Crystal record: Pb6Se2S3 (C2)

This crystal was built from Pb6S5 (C2/m) by replacing 40% of the S by Se in an ordered pattern.

Structure relaxed by r2SCAN in a DFT program. Relaxed separately: the hybrid HSE06, PBEsol and the machine-learned potential PET-OMat-S.

Computing times, on virtual CPUs of a shared Intel Xeon server
Method | k-points | One run
r2SCAN | 5×5×5 | 4.4 min on 1 CPU
PBEsol | 5×5×5 | 3.8 min on 1 CPU
HSE06 | 5×5×5 | 2.1 min on 8 CPUs
PET-OMat-S | n/a | under 1 s on 1 CPU
One run is the wall time to compute the 11-atom cell from scratch, at fixed geometry with those k-points, plus any analysis of its bands, orbitals and charges, which differs between methods.

The formation energy's elemental references include the S8 molecule.

Property | r2SCAN | HSE06 | PBEsol | PET-OMat-S
Formation energy (eV/atom) | −0.520 | −0.422 | −0.409 | −0.408
Volume per atom (Å³) | 28.92 | 28.90 | 27.79 | 29.35

It has no band gap in r2SCAN. It has none in HSE06 either.

At 0 K, r2SCAN finds it unstable, with imaginary vibration at the zone centre (down to 64i cm⁻¹). Its r2SCAN energy of mixing from Pb6S5 and Pb6Se5 in the C2/m structure is +6 meV/atom.

Monoclinic, C2 (No. 5), with a = 7.303 Å, b = 12.560 Å, c = 7.352 Å, β = 109.4°
S 2a (0, 0.0012, 0), 2a (0, 0.3272, 0), 2b (0, 0.8315, 1/2)
Se 2a (0, 0.6735, 0), 2b (0, 0.1672, 1/2)
Pb 4c (0.245, 0.4935, 0.248), 4c (0.240, 0.3454, 0.741), 4c (0.260, 0.1608, 0.259)

Pb has 3 S at 2.94 to 3.04 and 2 Se at 2.99 to 3.08 Å.